Relaxed structures: CoPtNi2

In CoPtNi2, one Pt atom in 8 was replaced by Al or Ir. All runs used one cell of 32 atoms, in which the atoms and the lattice relaxed.

CoPtNi2 (P4mm), spin-polarized, relaxed in r2SCAN:
{"group": "P4mm", "cell": {"a": 2.613, "c": 7.013}, "sites": [["Co", "1a", 0, 0, 0.0007], ["Ni", "1a", 0, 0, 0.5341], ["Ni", "1b", 0.5, 0.5, 0.767], ["Pt", "1b", 0.5, 0.5, 0.2663]]}

Al substituting for Pt in CoPtNi2 (P4mm), 1 in 8, spin-polarized, relaxed in r2SCAN:
{"group": "I4mm", "cell": {"a": 7.321, "c": 14.177}, "sites": [["Al", "2a", 0, 0, 0.3614], ["Co", "8d", 0, 0.2491, 0.9996], ["Co", "8d", 0, 0.2514, 0.5009], ["Ni", "2a", 0, 0, 0.1164], ["Ni", "2a", 0, 0, 0.6173], ["Ni", "4b", 0, 0.5, 0.1155], ["Ni", "8c", 0.2499, 0.2499, 0.6166], ["Ni", "8d", 0, 0.2499, 0.2328], ["Ni", "8d", 0, 0.2513, 0.7336], ["Pt", "2a", 0, 0, 0.8669], ["Pt", "4b", 0, 0.5, 0.3678], ["Pt", "8c", 0.243, 0.243, 0.3663]]}

Al substituting for Pt in CoPtNi2 (P4mm), 1 in 8, spin-polarized, relaxed in PBEsol:
{"group": "I4mm", "cell": {"a": 7.3, "c": 13.98}, "sites": [["Al", "2a", 0, 0, 0.3618], ["Co", "8d", 0, 0.2497, 0.9998], ["Co", "8d", 0, 0.2502, 0.5013], ["Ni", "2a", 0, 0, 0.1153], ["Ni", "2a", 0, 0, 0.6163], ["Ni", "4b", 0, 0.5, 0.1146], ["Ni", "8c", 0.2497, 0.2497, 0.1154], ["Ni", "8d", 0, 0.2502, 0.2328], ["Ni", "8d", 0, 0.251, 0.7338], ["Pt", "2a", 0, 0, 0.867], ["Pt", "4b", 0, 0.5, 0.368], ["Pt", "8c", 0.2432, 0.2432, 0.3674]]}

Ir substituting for Pt in CoPtNi2 (P4mm), 1 in 8, spin-polarized, relaxed in r2SCAN:
{"group": "I4mm", "cell": {"a": 7.394, "c": 13.989}, "sites": [["Co", "8d", 0, 0.244, 0.4995], ["Co", "8d", 0, 0.2449, 0.9994], ["Ir", "2a", 0, 0, 0.3665], ["Ni", "2a", 0, 0, 0.1178], ["Ni", "2a", 0, 0, 0.6179], ["Ni", "4b", 0, 0.5, 0.1141], ["Ni", "8c", 0.2493, 0.2493, 0.1166], ["Ni", "8d", 0, 0.2493, 0.234], ["Ni", "8d", 0, 0.2532, 0.7327], ["Pt", "2a", 0, 0, 0.8634], ["Pt", "4b", 0, 0.5, 0.3697], ["Pt", "8c", 0.2493, 0.2493, 0.3665]]}

Ir substituting for Pt in CoPtNi2 (P4mm), 1 in 8, spin-polarized, relaxed in PBEsol:
{"group": "I4mm", "cell": {"a": 7.35, "c": 13.866}, "sites": [["Co", "8d", 0, 0.2453, 0.4999], ["Co", "8d", 0, 0.2476, 0.9999], ["Ir", "2a", 0, 0, 0.3672], ["Ni", "2a", 0, 0, 0.1155], ["Ni", "2a", 0, 0, 0.6169], ["Ni", "4b", 0, 0.5, 0.1142], ["Ni", "8c", 0.2498, 0.2498, 0.1152], ["Ni", "8d", 0, 0.2487, 0.2337], ["Ni", "8d", 0, 0.2515, 0.7332], ["Pt", "2a", 0, 0, 0.8657], ["Pt", "4b", 0, 0.5, 0.3685], ["Pt", "8c", 0.2489, 0.2489, 0.3673]]}
